Relaxed structures: Pt3TeS2Se3

A uniaxial stress strained Pt3TeS2Se3 along [010]. Positive strain is tensile. Indices refer to the conventional cell of the ordered crystal (Cm). The atoms and the rest of the lattice relaxed, so that the only stress is the imposed one.

Pt3TeS2Se3 (Cm), relaxed in HSE06+D3(BJ):
{"group": "Cm", "cell": {"a": 11.607, "b": 3.706, "c": 8.002, "beta": 93.23}, "sites": [["Pt", "2a", 0.0041, 0, 0.0074], ["Pt", "2a", 0.1631, 0.5, 0.3187], ["Pt", "2a", 0.3359, 0, 0.6704], ["S", "2a", 0.1957, 0, 0.1321], ["S", "2a", 0.4737, 0, 0.1906], ["Se", "2a", 0.0358, 0.5, 0.8101], ["Se", "2a", 0.3061, 0.5, 0.8721], ["Se", "2a", 0.3601, 0.5, 0.4638], ["Te", "2a", 0.1256, 0, 0.5348]]}

Pt3TeS2Se3 (Cm), -1% uniaxial strain along [010], relaxed in r2SCAN+D3(BJ):
{"group": "Cm", "cell": {"a": 12.431, "b": 3.683, "c": 8.391, "beta": 98.52}, "sites": [["Pt", "2a", 0.0049, 0, 0.0051], ["Pt", "2a", 0.1622, 0.5, 0.3213], ["Pt", "2a", 0.3352, 0, 0.6707], ["S", "2a", 0.1898, 0, 0.1401], ["S", "2a", 0.4801, 0, 0.182], ["Se", "2a", 0.0309, 0.5, 0.8138], ["Se", "2a", 0.3126, 0.5, 0.8662], ["Se", "2a", 0.3541, 0.5, 0.4709], ["Te", "2a", 0.1301, 0, 0.5299]]}

Pt3TeS2Se3 (Cm), -1% uniaxial strain along [010], relaxed in rVV10:
{"group": "Cm", "cell": {"a": 12.391, "b": 3.773, "c": 8.448, "beta": 96.33}, "sites": [["Pt", "2a", 0.0045, 0, 0.0068], ["Pt", "2a", 0.1629, 0.5, 0.3195], ["Pt", "2a", 0.3351, 0, 0.6707], ["S", "2a", 0.1921, 0, 0.1359], ["S", "2a", 0.4778, 0, 0.1864], ["Se", "2a", 0.0327, 0.5, 0.8125], ["Se", "2a", 0.3094, 0.5, 0.8696], ["Se", "2a", 0.3573, 0.5, 0.4675], ["Te", "2a", 0.1283, 0, 0.5312]]}

Pt3TeS2Se3 (Cm), -1% uniaxial strain along [010], relaxed in r2SCAN+rVV10:
{"group": "Cm", "cell": {"a": 12.535, "b": 3.681, "c": 8.432, "beta": 99.17}, "sites": [["Pt", "2a", 0.005, 0, 0.0049], ["Pt", "2a", 0.1622, 0.5, 0.3216], ["Pt", "2a", 0.3352, 0, 0.6706], ["S", "2a", 0.1891, 0, 0.141], ["S", "2a", 0.4808, 0, 0.1812], ["Se", "2a", 0.0303, 0.5, 0.8143], ["Se", "2a", 0.3134, 0.5, 0.8654], ["Se", "2a", 0.3534, 0.5, 0.4716], ["Te", "2a", 0.1307, 0, 0.5294]]}

Pt3TeS2Se3 (Cm), -1% uniaxial strain along [010], relaxed in HSE06+D3(BJ):
{"group": "Cm", "cell": {"a": 11.629, "b": 3.67, "c": 8.066, "beta": 93.59}, "sites": [["Pt", "2a", 0.0041, 0, 0.0073], ["Pt", "2a", 0.1631, 0.5, 0.3188], ["Pt", "2a", 0.3358, 0, 0.6704], ["S", "2a", 0.1957, 0, 0.1323], ["S", "2a", 0.4738, 0, 0.1903], ["Se", "2a", 0.0358, 0.5, 0.8103], ["Se", "2a", 0.3061, 0.5, 0.872], ["Se", "2a", 0.3601, 0.5, 0.464], ["Te", "2a", 0.1256, 0, 0.5347]]}

Pt3TeS2Se3 (Cm), -2% uniaxial strain along [010], relaxed in r2SCAN+D3(BJ):
{"group": "Cm", "cell": {"a": 12.486, "b": 3.646, "c": 8.477, "beta": 99.14}, "sites": [["Pt", "2a", 0.0049, 0, 0.005], ["Pt", "2a", 0.1622, 0.5, 0.3213], ["Pt", "2a", 0.3352, 0, 0.6707], ["S", "2a", 0.1896, 0, 0.1408], ["S", "2a", 0.4804, 0, 0.1813], ["Se", "2a", 0.0307, 0.5, 0.8144], ["Se", "2a", 0.3129, 0.5, 0.8655], ["Se", "2a", 0.3539, 0.5, 0.4716], ["Te", "2a", 0.1302, 0, 0.5293]]}

Pt3TeS2Se3 (Cm), -2% uniaxial strain along [010], relaxed in rVV10:
{"group": "Cm", "cell": {"a": 12.418, "b": 3.735, "c": 8.521, "beta": 96.74}, "sites": [["Pt", "2a", 0.0045, 0, 0.0067], ["Pt", "2a", 0.1628, 0.5, 0.3195], ["Pt", "2a", 0.3351, 0, 0.6708], ["S", "2a", 0.1921, 0, 0.1363], ["S", "2a", 0.4778, 0, 0.1858], ["Se", "2a", 0.0327, 0.5, 0.8129], ["Se", "2a", 0.3094, 0.5, 0.8692], ["Se", "2a", 0.3573, 0.5, 0.468], ["Te", "2a", 0.1282, 0, 0.5308]]}

Pt3TeS2Se3 (Cm), -2% uniaxial strain along [010], relaxed in HSE06+D3(BJ):
{"group": "Cm", "cell": {"a": 11.651, "b": 3.633, "c": 8.135, "beta": 93.98}, "sites": [["Pt", "2a", 0.0041, 0, 0.0072], ["Pt", "2a", 0.163, 0.5, 0.3188], ["Pt", "2a", 0.3358, 0, 0.6705], ["S", "2a", 0.1956, 0, 0.1325], ["S", "2a", 0.4738, 0, 0.19], ["Se", "2a", 0.0359, 0.5, 0.8105], ["Se", "2a", 0.3061, 0.5, 0.8717], ["Se", "2a", 0.36, 0.5, 0.4643], ["Te", "2a", 0.1255, 0, 0.5345]]}

Pt3TeS2Se3 (Cm), -3% uniaxial strain along [010], relaxed in r2SCAN+D3(BJ):
{"group": "Cm", "cell": {"a": 12.54, "b": 3.609, "c": 8.562, "beta": 99.73}, "sites": [["Pt", "2a", 0.0049, 0, 0.005], ["Pt", "2a", 0.1622, 0.5, 0.3213], ["Pt", "2a", 0.3352, 0, 0.6707], ["S", "2a", 0.1894, 0, 0.1414], ["S", "2a", 0.4806, 0, 0.1807], ["Se", "2a", 0.0306, 0.5, 0.815], ["Se", "2a", 0.3131, 0.5, 0.8649], ["Se", "2a", 0.3537, 0.5, 0.4722], ["Te", "2a", 0.1303, 0, 0.5287]]}

Pt3TeS2Se3 (Cm), -3% uniaxial strain along [010], relaxed in rVV10:
{"group": "Cm", "cell": {"a": 12.445, "b": 3.696, "c": 8.597, "beta": 97.17}, "sites": [["Pt", "2a", 0.0046, 0, 0.0067], ["Pt", "2a", 0.1628, 0.5, 0.3194], ["Pt", "2a", 0.3351, 0, 0.6708], ["S", "2a", 0.1921, 0, 0.1368], ["S", "2a", 0.4778, 0, 0.1853], ["Se", "2a", 0.0328, 0.5, 0.8134], ["Se", "2a", 0.3094, 0.5, 0.8688], ["Se", "2a", 0.3573, 0.5, 0.4685], ["Te", "2a", 0.1281, 0, 0.5303]]}

Pt3TeS2Se3 (Cm), -3% uniaxial strain along [010], relaxed in HSE06+D3(BJ):
{"group": "Cm", "cell": {"a": 11.678, "b": 3.596, "c": 8.204, "beta": 94.38}, "sites": [["Pt", "2a", 0.0042, 0, 0.0072], ["Pt", "2a", 0.163, 0.5, 0.3188], ["Pt", "2a", 0.3358, 0, 0.6706], ["S", "2a", 0.1956, 0, 0.1327], ["S", "2a", 0.474, 0, 0.1897], ["Se", "2a", 0.0358, 0.5, 0.8107], ["Se", "2a", 0.3062, 0.5, 0.8716], ["Se", "2a", 0.3599, 0.5, 0.4646], ["Te", "2a", 0.1255, 0, 0.5342]]}

Pt3TeS2Se3 (Cm), -3% uniaxial strain along [010], other dimensions held, relaxed in r2SCAN+D3(BJ):
{"group": "Cm", "cell": {"a": 12.374, "b": 3.609, "c": 8.308, "beta": 97.9}, "sites": [["Pt", "2a", 0.0045, 0, 0.006], ["Pt", "2a", 0.1627, 0.5, 0.3204], ["Pt", "2a", 0.3353, 0, 0.6706], ["S", "2a", 0.1907, 0, 0.1351], ["S", "2a", 0.4791, 0, 0.187], ["Se", "2a", 0.0312, 0.5, 0.8107], ["Se", "2a", 0.3113, 0.5, 0.8704], ["Se", "2a", 0.3556, 0.5, 0.4664], ["Te", "2a", 0.1296, 0, 0.5335]]}

Pt3TeS2Se3 (Cm), -3% uniaxial strain along [010], other dimensions held, relaxed in rVV10:
{"group": "Cm", "cell": {"a": 12.366, "b": 3.696, "c": 8.376, "beta": 95.94}, "sites": [["Pt", "2a", 0.004, 0, 0.0077], ["Pt", "2a", 0.1634, 0.5, 0.3186], ["Pt", "2a", 0.3352, 0, 0.6705], ["S", "2a", 0.1927, 0, 0.1315], ["S", "2a", 0.4769, 0, 0.1908], ["Se", "2a", 0.0327, 0.5, 0.8101], ["Se", "2a", 0.3082, 0.5, 0.8732], ["Se", "2a", 0.3586, 0.5, 0.4634], ["Te", "2a", 0.1282, 0, 0.5342]]}

Pt3TeS2Se3 (Cm), -3% uniaxial strain along [010], other dimensions held, relaxed in r2SCAN+rVV10:
{"group": "Cm", "cell": {"a": 12.475, "b": 3.607, "c": 8.347, "beta": 98.54}, "sites": [["Pt", "2a", 0.0045, 0, 0.0057], ["Pt", "2a", 0.1627, 0.5, 0.3207], ["Pt", "2a", 0.3353, 0, 0.6706], ["S", "2a", 0.19, 0, 0.1359], ["S", "2a", 0.4798, 0, 0.1862], ["Se", "2a", 0.0306, 0.5, 0.8113], ["Se", "2a", 0.312, 0.5, 0.8696], ["Se", "2a", 0.3548, 0.5, 0.4671], ["Te", "2a", 0.1303, 0, 0.533]]}

Pt3TeS2Se3 (Cm), -3% uniaxial strain along [010], other dimensions held, relaxed in HSE06+D3(BJ):
{"group": "Cm", "cell": {"a": 11.605, "b": 3.596, "c": 7.997, "beta": 93.19}, "sites": [["Pt", "2a", 0.0035, 0, 0.0084], ["Pt", "2a", 0.1636, 0.5, 0.3178], ["Pt", "2a", 0.3359, 0, 0.6702], ["S", "2a", 0.1965, 0, 0.1278], ["S", "2a", 0.4728, 0, 0.195], ["Se", "2a", 0.0359, 0.5, 0.8081], ["Se", "2a", 0.3048, 0.5, 0.8754], ["Se", "2a", 0.3615, 0.5, 0.46], ["Te", "2a", 0.1254, 0, 0.5374]]}
